Relaxed structures: MgCd4Se5

Biaxial strain was applied to MgCd4Se5 in the (0001) plane. Positive strain is tensile. Indices refer to the conventional cell of the ordered crystal (R3m). On the cubic axes of the simpler crystal in which Mg and Cd aren't told apart, (0001) is of the type {111}. The atoms and the rest of the lattice relaxed, so that the only stress is the imposed one.

MgCd4Se5 (R3m), relaxed in HSE06 (our DFT code):
{"group": "R3m", "cell": {"a": 4.32, "c": 52.84}, "sites": [["Cd", "3a", 0, 0, 0.1999], ["Cd", "3a", 0, 0, 0.3982], ["Cd", "3a", 0, 0, 0.6006], ["Cd", "3a", 0, 0, 0.7991], ["Mg", "3a", 0, 0, 0.9999], ["Se", "3a", 0, 0, 0.1495], ["Se", "3a", 0, 0, 0.3478], ["Se", "3a", 0, 0, 0.5503], ["Se", "3a", 0, 0, 0.7488], ["Se", "3a", 0, 0, 0.9511]]}

MgCd4Se5 (R3m), relaxed in r2SCAN+D3(BJ)-ATM (our DFT code):
{"group": "R3m", "cell": {"a": 4.295, "c": 52.551}, "sites": [["Cd", "3a", 0, 0, 0.2009], ["Cd", "3a", 0, 0, 0.3994], ["Cd", "3a", 0, 0, 0.6019], ["Cd", "3a", 0, 0, 0.8002], ["Mg", "3a", 0, 0, 0], ["Se", "3a", 0, 0, 0.0488], ["Se", "3a", 0, 0, 0.2512], ["Se", "3a", 0, 0, 0.4497], ["Se", "3a", 0, 0, 0.6523], ["Se", "3a", 0, 0, 0.8505]]}

MgCd4Se5 (R3m), relaxed in HISS (our DFT code):
{"group": "R3m", "cell": {"a": 4.297, "c": 52.566}, "sites": [["Cd", "3a", 0, 0, 0.1998], ["Cd", "3a", 0, 0, 0.3983], ["Cd", "3a", 0, 0, 0.6005], ["Cd", "3a", 0, 0, 0.7991], ["Mg", "3a", 0, 0, 0.9999], ["Se", "3a", 0, 0, 0.1495], ["Se", "3a", 0, 0, 0.3479], ["Se", "3a", 0, 0, 0.5502], ["Se", "3a", 0, 0, 0.7488], ["Se", "3a", 0, 0, 0.951]]}

MgCd4Se5 (R3m), relaxed in LDA (CP2K):
{"group": "R3m", "cell": {"a": 4.259, "c": 51.996}, "sites": [["Cd", "3a", 0, 0, 0.2008], ["Cd", "3a", 0, 0, 0.3997], ["Cd", "3a", 0, 0, 0.6014], ["Cd", "3a", 0, 0, 0.8002], ["Mg", "3a", 0, 0, 0.0001], ["Se", "3a", 0, 0, 0.0494], ["Se", "3a", 0, 0, 0.251], ["Se", "3a", 0, 0, 0.45], ["Se", "3a", 0, 0, 0.6518], ["Se", "3a", 0, 0, 0.8505]]}

MgCd4Se5 (R3m), -2.4% biaxial strain in the (0001) plane, relaxed in HSE06 (our DFT code):
{"group": "R3m", "cell": {"a": 4.216, "c": 53.911}, "sites": [["Cd", "3a", 0, 0, 0.1992], ["Cd", "3a", 0, 0, 0.3976], ["Cd", "3a", 0, 0, 0.6], ["Cd", "3a", 0, 0, 0.7984], ["Mg", "3a", 0, 0, 0.9995], ["Se", "3a", 0, 0, 0.1501], ["Se", "3a", 0, 0, 0.3484], ["Se", "3a", 0, 0, 0.5509], ["Se", "3a", 0, 0, 0.7493], ["Se", "3a", 0, 0, 0.9517]]}

MgCd4Se5 (R3m), -2.4% biaxial strain in the (0001) plane, relaxed in PBEsol (our DFT code):
{"group": "R3m", "cell": {"a": 4.181, "c": 53.483}, "sites": [["Cd", "3a", 0, 0, 0.2015], ["Cd", "3a", 0, 0, 0.4003], ["Cd", "3a", 0, 0, 0.6023], ["Cd", "3a", 0, 0, 0.8009], ["Mg", "3a", 0, 0, 0.0005], ["Se", "3a", 0, 0, 0.0485], ["Se", "3a", 0, 0, 0.2505], ["Se", "3a", 0, 0, 0.4492], ["Se", "3a", 0, 0, 0.6513], ["Se", "3a", 0, 0, 0.8499]]}

MgCd4Se5 (R3m), -2.4% biaxial strain in the (0001) plane, relaxed in r2SCAN (our DFT code):
{"group": "R3m", "cell": {"a": 4.209, "c": 53.884}, "sites": [["Cd", "3a", 0, 0, 0.1992], ["Cd", "3a", 0, 0, 0.3975], ["Cd", "3a", 0, 0, 0.5999], ["Cd", "3a", 0, 0, 0.7984], ["Mg", "3a", 0, 0, 0.9995], ["Se", "3a", 0, 0, 0.1502], ["Se", "3a", 0, 0, 0.3484], ["Se", "3a", 0, 0, 0.5509], ["Se", "3a", 0, 0, 0.7494], ["Se", "3a", 0, 0, 0.9518]]}

MgCd4Se5 (R3m), -2.4% biaxial strain in the (0001) plane, relaxed in r2SCAN+D3(BJ)-ATM (our DFT code):
{"group": "R3m", "cell": {"a": 4.192, "c": 53.7}, "sites": [["Cd", "3a", 0, 0, 0.1991], ["Cd", "3a", 0, 0, 0.3974], ["Cd", "3a", 0, 0, 0.5999], ["Cd", "3a", 0, 0, 0.7983], ["Mg", "3a", 0, 0, 0.9995], ["Se", "3a", 0, 0, 0.1502], ["Se", "3a", 0, 0, 0.3484], ["Se", "3a", 0, 0, 0.551], ["Se", "3a", 0, 0, 0.7494], ["Se", "3a", 0, 0, 0.9519]]}

MgCd4Se5 (R3m), -2.4% biaxial strain in the (0001) plane, relaxed in HISS (our DFT code):
{"group": "R3m", "cell": {"a": 4.194, "c": 53.638}, "sites": [["Cd", "3a", 0, 0, 0.2015], ["Cd", "3a", 0, 0, 0.4002], ["Cd", "3a", 0, 0, 0.6023], ["Cd", "3a", 0, 0, 0.8008], ["Mg", "3a", 0, 0, 0.0006], ["Se", "3a", 0, 0, 0.0484], ["Se", "3a", 0, 0, 0.2506], ["Se", "3a", 0, 0, 0.4492], ["Se", "3a", 0, 0, 0.6514], ["Se", "3a", 0, 0, 0.8499]]}

MgCd4Se5 (R3m), -2.4% biaxial strain in the (0001) plane, relaxed in LDA (CP2K):
{"group": "R3m", "cell": {"a": 4.157, "c": 53.142}, "sites": [["Cd", "3a", 0, 0, 0.1991], ["Cd", "3a", 0, 0, 0.3979], ["Cd", "3a", 0, 0, 0.5996], ["Cd", "3a", 0, 0, 0.7986], ["Mg", "3a", 0, 0, 0.9993], ["Se", "3a", 0, 0, 0.1502], ["Se", "3a", 0, 0, 0.3488], ["Se", "3a", 0, 0, 0.5507], ["Se", "3a", 0, 0, 0.7496], ["Se", "3a", 0, 0, 0.9512]]}

MgCd4Se5 (R3m), -1.2% biaxial strain in the (0001) plane, relaxed in HSE06 (our DFT code):
{"group": "R3m", "cell": {"a": 4.268, "c": 53.373}, "sites": [["Cd", "3a", 0, 0, 0.2012], ["Cd", "3a", 0, 0, 0.3997], ["Cd", "3a", 0, 0, 0.6021], ["Cd", "3a", 0, 0, 0.8005], ["Mg", "3a", 0, 0, 0.0003], ["Se", "3a", 0, 0, 0.0486], ["Se", "3a", 0, 0, 0.251], ["Se", "3a", 0, 0, 0.4494], ["Se", "3a", 0, 0, 0.6519], ["Se", "3a", 0, 0, 0.8502]]}

MgCd4Se5 (R3m), -1.2% biaxial strain in the (0001) plane, relaxed in PBEsol (our DFT code):
{"group": "R3m", "cell": {"a": 4.232, "c": 52.903}, "sites": [["Cd", "3a", 0, 0, 0.1995], ["Cd", "3a", 0, 0, 0.3981], ["Cd", "3a", 0, 0, 0.6], ["Cd", "3a", 0, 0, 0.7988], ["Mg", "3a", 0, 0, 0.9997], ["Se", "3a", 0, 0, 0.1498], ["Se", "3a", 0, 0, 0.3484], ["Se", "3a", 0, 0, 0.5504], ["Se", "3a", 0, 0, 0.7492], ["Se", "3a", 0, 0, 0.9512]]}

MgCd4Se5 (R3m), -1.2% biaxial strain in the (0001) plane, relaxed in r2SCAN (our DFT code):
{"group": "R3m", "cell": {"a": 4.261, "c": 53.323}, "sites": [["Cd", "3a", 0, 0, 0.2013], ["Cd", "3a", 0, 0, 0.3998], ["Cd", "3a", 0, 0, 0.6022], ["Cd", "3a", 0, 0, 0.8005], ["Mg", "3a", 0, 0, 0.0003], ["Se", "3a", 0, 0, 0.0485], ["Se", "3a", 0, 0, 0.2509], ["Se", "3a", 0, 0, 0.4494], ["Se", "3a", 0, 0, 0.6519], ["Se", "3a", 0, 0, 0.8502]]}

MgCd4Se5 (R3m), -1.2% biaxial strain in the (0001) plane, relaxed in r2SCAN+D3(BJ)-ATM (our DFT code):
{"group": "R3m", "cell": {"a": 4.243, "c": 53.124}, "sites": [["Cd", "3a", 0, 0, 0.2013], ["Cd", "3a", 0, 0, 0.3998], ["Cd", "3a", 0, 0, 0.6022], ["Cd", "3a", 0, 0, 0.8005], ["Mg", "3a", 0, 0, 0.0002], ["Se", "3a", 0, 0, 0.0484], ["Se", "3a", 0, 0, 0.2509], ["Se", "3a", 0, 0, 0.4493], ["Se", "3a", 0, 0, 0.652], ["Se", "3a", 0, 0, 0.8501]]}

MgCd4Se5 (R3m), -1.2% biaxial strain in the (0001) plane, relaxed in HISS (our DFT code):
{"group": "R3m", "cell": {"a": 4.245, "c": 53.098}, "sites": [["Cd", "3a", 0, 0, 0.2012], ["Cd", "3a", 0, 0, 0.3998], ["Cd", "3a", 0, 0, 0.602], ["Cd", "3a", 0, 0, 0.8005], ["Mg", "3a", 0, 0, 0.0003], ["Se", "3a", 0, 0, 0.0487], ["Se", "3a", 0, 0, 0.2509], ["Se", "3a", 0, 0, 0.4495], ["Se", "3a", 0, 0, 0.6518], ["Se", "3a", 0, 0, 0.8502]]}

MgCd4Se5 (R3m), -1.2% biaxial strain in the (0001) plane, relaxed in LDA (CP2K):
{"group": "R3m", "cell": {"a": 4.208, "c": 52.557}, "sites": [["Cd", "3a", 0, 0, 0.1994], ["Cd", "3a", 0, 0, 0.3983], ["Cd", "3a", 0, 0, 0.6], ["Cd", "3a", 0, 0, 0.7989], ["Mg", "3a", 0, 0, 0.9998], ["Se", "3a", 0, 0, 0.1498], ["Se", "3a", 0, 0, 0.3485], ["Se", "3a", 0, 0, 0.5503], ["Se", "3a", 0, 0, 0.7492], ["Se", "3a", 0, 0, 0.951]]}

MgCd4Se5 (R3m), +1.2% biaxial strain in the (0001) plane, relaxed in HSE06 (our DFT code):
{"group": "R3m", "cell": {"a": 4.372, "c": 52.324}, "sites": [["Cd", "3a", 0, 0, 0.2006], ["Cd", "3a", 0, 0, 0.3991], ["Cd", "3a", 0, 0, 0.6015], ["Cd", "3a", 0, 0, 0.7998], ["Mg", "3a", 0, 0, 0.9999], ["Se", "3a", 0, 0, 0.0492], ["Se", "3a", 0, 0, 0.2515], ["Se", "3a", 0, 0, 0.45], ["Se", "3a", 0, 0, 0.6525], ["Se", "3a", 0, 0, 0.8508]]}

MgCd4Se5 (R3m), +1.2% biaxial strain in the (0001) plane, relaxed in PBEsol (our DFT code):
{"group": "R3m", "cell": {"a": 4.335, "c": 51.775}, "sites": [["Cd", "3a", 0, 0, 0.2002], ["Cd", "3a", 0, 0, 0.3987], ["Cd", "3a", 0, 0, 0.6007], ["Cd", "3a", 0, 0, 0.7995], ["Mg", "3a", 0, 0, 0.0002], ["Se", "3a", 0, 0, 0.1492], ["Se", "3a", 0, 0, 0.3477], ["Se", "3a", 0, 0, 0.5498], ["Se", "3a", 0, 0, 0.7486], ["Se", "3a", 0, 0, 0.9505]]}

MgCd4Se5 (R3m), +1.2% biaxial strain in the (0001) plane, relaxed in r2SCAN (our DFT code):
{"group": "R3m", "cell": {"a": 4.364, "c": 52.218}, "sites": [["Cd", "3a", 0, 0, 0.2006], ["Cd", "3a", 0, 0, 0.3991], ["Cd", "3a", 0, 0, 0.6015], ["Cd", "3a", 0, 0, 0.7998], ["Mg", "3a", 0, 0, 0.9998], ["Se", "3a", 0, 0, 0.0492], ["Se", "3a", 0, 0, 0.2515], ["Se", "3a", 0, 0, 0.45], ["Se", "3a", 0, 0, 0.6525], ["Se", "3a", 0, 0, 0.8508]]}

MgCd4Se5 (R3m), +1.2% biaxial strain in the (0001) plane, relaxed in r2SCAN+D3(BJ)-ATM (our DFT code):
{"group": "R3m", "cell": {"a": 4.346, "c": 51.984}, "sites": [["Cd", "3a", 0, 0, 0.2006], ["Cd", "3a", 0, 0, 0.3991], ["Cd", "3a", 0, 0, 0.6015], ["Cd", "3a", 0, 0, 0.7998], ["Mg", "3a", 0, 0, 0.9998], ["Se", "3a", 0, 0, 0.0491], ["Se", "3a", 0, 0, 0.2515], ["Se", "3a", 0, 0, 0.45], ["Se", "3a", 0, 0, 0.6526], ["Se", "3a", 0, 0, 0.8508]]}

MgCd4Se5 (R3m), +1.2% biaxial strain in the (0001) plane, relaxed in HISS (our DFT code):
{"group": "R3m", "cell": {"a": 4.348, "c": 52.043}, "sites": [["Cd", "3a", 0, 0, 0.2005], ["Cd", "3a", 0, 0, 0.3992], ["Cd", "3a", 0, 0, 0.6014], ["Cd", "3a", 0, 0, 0.7999], ["Mg", "3a", 0, 0, 0.9999], ["Se", "3a", 0, 0, 0.0493], ["Se", "3a", 0, 0, 0.2515], ["Se", "3a", 0, 0, 0.4501], ["Se", "3a", 0, 0, 0.6523], ["Se", "3a", 0, 0, 0.8508]]}

MgCd4Se5 (R3m), +2.4% biaxial strain in the (0001) plane, relaxed in HSE06 (our DFT code):
{"group": "R3m", "cell": {"a": 4.423, "c": 51.819}, "sites": [["Cd", "3a", 0, 0, 0.2003], ["Cd", "3a", 0, 0, 0.3988], ["Cd", "3a", 0, 0, 0.6012], ["Cd", "3a", 0, 0, 0.7995], ["Mg", "3a", 0, 0, 0.9997], ["Se", "3a", 0, 0, 0.0495], ["Se", "3a", 0, 0, 0.2518], ["Se", "3a", 0, 0, 0.4503], ["Se", "3a", 0, 0, 0.6527], ["Se", "3a", 0, 0, 0.851]]}

MgCd4Se5 (R3m), +2.4% biaxial strain in the (0001) plane, relaxed in PBEsol (our DFT code):
{"group": "R3m", "cell": {"a": 4.387, "c": 51.226}, "sites": [["Cd", "3a", 0, 0, 0.2002], ["Cd", "3a", 0, 0, 0.3989], ["Cd", "3a", 0, 0, 0.601], ["Cd", "3a", 0, 0, 0.7995], ["Mg", "3a", 0, 0, 0.9995], ["Se", "3a", 0, 0, 0.0498], ["Se", "3a", 0, 0, 0.2517], ["Se", "3a", 0, 0, 0.4505], ["Se", "3a", 0, 0, 0.6526], ["Se", "3a", 0, 0, 0.8511]]}

MgCd4Se5 (R3m), +2.4% biaxial strain in the (0001) plane, relaxed in r2SCAN (our DFT code):
{"group": "R3m", "cell": {"a": 4.416, "c": 51.683}, "sites": [["Cd", "3a", 0, 0, 0.2005], ["Cd", "3a", 0, 0, 0.3988], ["Cd", "3a", 0, 0, 0.6012], ["Cd", "3a", 0, 0, 0.7998], ["Mg", "3a", 0, 0, 0.0004], ["Se", "3a", 0, 0, 0.1489], ["Se", "3a", 0, 0, 0.3472], ["Se", "3a", 0, 0, 0.5497], ["Se", "3a", 0, 0, 0.7482], ["Se", "3a", 0, 0, 0.9505]]}

MgCd4Se5 (R3m), +2.4% biaxial strain in the (0001) plane, relaxed in r2SCAN+D3(BJ)-ATM (our DFT code):
{"group": "R3m", "cell": {"a": 4.398, "c": 51.428}, "sites": [["Cd", "3a", 0, 0, 0.2002], ["Cd", "3a", 0, 0, 0.3988], ["Cd", "3a", 0, 0, 0.6012], ["Cd", "3a", 0, 0, 0.7995], ["Mg", "3a", 0, 0, 0.9996], ["Se", "3a", 0, 0, 0.0495], ["Se", "3a", 0, 0, 0.2518], ["Se", "3a", 0, 0, 0.4504], ["Se", "3a", 0, 0, 0.6529], ["Se", "3a", 0, 0, 0.8511]]}

MgCd4Se5 (R3m), +2.4% biaxial strain in the (0001) plane, relaxed in HISS (our DFT code):
{"group": "R3m", "cell": {"a": 4.4, "c": 51.536}, "sites": [["Cd", "3a", 0, 0, 0.2002], ["Cd", "3a", 0, 0, 0.3989], ["Cd", "3a", 0, 0, 0.6011], ["Cd", "3a", 0, 0, 0.7996], ["Mg", "3a", 0, 0, 0.9997], ["Se", "3a", 0, 0, 0.0496], ["Se", "3a", 0, 0, 0.2517], ["Se", "3a", 0, 0, 0.4504], ["Se", "3a", 0, 0, 0.6526], ["Se", "3a", 0, 0, 0.851]]}

MgCd4Se5 (R3m), +2.4% biaxial strain in the (0001) plane, relaxed in LDA (CP2K):
{"group": "R3m", "cell": {"a": 4.361, "c": 50.896}, "sites": [["Cd", "3a", 0, 0, 0.2005], ["Cd", "3a", 0, 0, 0.3992], ["Cd", "3a", 0, 0, 0.6009], ["Cd", "3a", 0, 0, 0.8], ["Mg", "3a", 0, 0, 0.0003], ["Se", "3a", 0, 0, 0.149], ["Se", "3a", 0, 0, 0.3475], ["Se", "3a", 0, 0, 0.5494], ["Se", "3a", 0, 0, 0.7484], ["Se", "3a", 0, 0, 0.9499]]}

MgCd4Se5 (R3m), +2.4% biaxial strain in the (0001) plane, other dimensions held, relaxed in HSE06 (our DFT code):
{"group": "R3m", "cell": {"a": 4.423, "c": 52.843}, "sites": [["Cd", "3a", 0, 0, 0.2006], ["Cd", "3a", 0, 0, 0.3992], ["Cd", "3a", 0, 0, 0.6014], ["Cd", "3a", 0, 0, 0.7998], ["Mg", "3a", 0, 0, 0], ["Se", "3a", 0, 0, 0.0493], ["Se", "3a", 0, 0, 0.2515], ["Se", "3a", 0, 0, 0.45], ["Se", "3a", 0, 0, 0.6524], ["Se", "3a", 0, 0, 0.8508]]}

MgCd4Se5 (R3m), +2.4% biaxial strain in the (0001) plane, other dimensions held, relaxed in PBEsol (our DFT code):
{"group": "R3m", "cell": {"a": 4.387, "c": 52.334}, "sites": [["Cd", "3a", 0, 0, 0.2005], ["Cd", "3a", 0, 0, 0.3994], ["Cd", "3a", 0, 0, 0.6012], ["Cd", "3a", 0, 0, 0.7999], ["Mg", "3a", 0, 0, 0.9999], ["Se", "3a", 0, 0, 0.0496], ["Se", "3a", 0, 0, 0.2514], ["Se", "3a", 0, 0, 0.4502], ["Se", "3a", 0, 0, 0.6521], ["Se", "3a", 0, 0, 0.8508]]}

MgCd4Se5 (R3m), +2.4% biaxial strain in the (0001) plane, other dimensions held, relaxed in r2SCAN (our DFT code):
{"group": "R3m", "cell": {"a": 4.416, "c": 52.77}, "sites": [["Cd", "3a", 0, 0, 0.2001], ["Cd", "3a", 0, 0, 0.3986], ["Cd", "3a", 0, 0, 0.6008], ["Cd", "3a", 0, 0, 0.7994], ["Mg", "3a", 0, 0, 0.0001], ["Se", "3a", 0, 0, 0.1492], ["Se", "3a", 0, 0, 0.3476], ["Se", "3a", 0, 0, 0.5499], ["Se", "3a", 0, 0, 0.7485], ["Se", "3a", 0, 0, 0.9507]]}

MgCd4Se5 (R3m), +2.4% biaxial strain in the (0001) plane, other dimensions held, relaxed in r2SCAN+D3(BJ)-ATM (our DFT code):
{"group": "R3m", "cell": {"a": 4.398, "c": 52.551}, "sites": [["Cd", "3a", 0, 0, 0.2005], ["Cd", "3a", 0, 0, 0.3992], ["Cd", "3a", 0, 0, 0.6014], ["Cd", "3a", 0, 0, 0.7998], ["Mg", "3a", 0, 0, 0.9999], ["Se", "3a", 0, 0, 0.0492], ["Se", "3a", 0, 0, 0.2515], ["Se", "3a", 0, 0, 0.4501], ["Se", "3a", 0, 0, 0.6524], ["Se", "3a", 0, 0, 0.8508]]}

MgCd4Se5 (R3m), +2.4% biaxial strain in the (0001) plane, other dimensions held, relaxed in HISS (our DFT code):
{"group": "R3m", "cell": {"a": 4.4, "c": 52.566}, "sites": [["Cd", "3a", 0, 0, 0.2005], ["Cd", "3a", 0, 0, 0.3993], ["Cd", "3a", 0, 0, 0.6013], ["Cd", "3a", 0, 0, 0.7999], ["Mg", "3a", 0, 0, 0], ["Se", "3a", 0, 0, 0.0494], ["Se", "3a", 0, 0, 0.2514], ["Se", "3a", 0, 0, 0.4501], ["Se", "3a", 0, 0, 0.6522], ["Se", "3a", 0, 0, 0.8508]]}

MgCd4Se5 (R3m), +2.4% biaxial strain in the (0001) plane, other dimensions held, relaxed in LDA (CP2K):
{"group": "R3m", "cell": {"a": 4.361, "c": 51.995}, "sites": [["Cd", "3a", 0, 0, 0.2001], ["Cd", "3a", 0, 0, 0.399], ["Cd", "3a", 0, 0, 0.6005], ["Cd", "3a", 0, 0, 0.7997], ["Mg", "3a", 0, 0, 0], ["Se", "3a", 0, 0, 0.1492], ["Se", "3a", 0, 0, 0.348], ["Se", "3a", 0, 0, 0.5497], ["Se", "3a", 0, 0, 0.7488], ["Se", "3a", 0, 0, 0.9501]]}
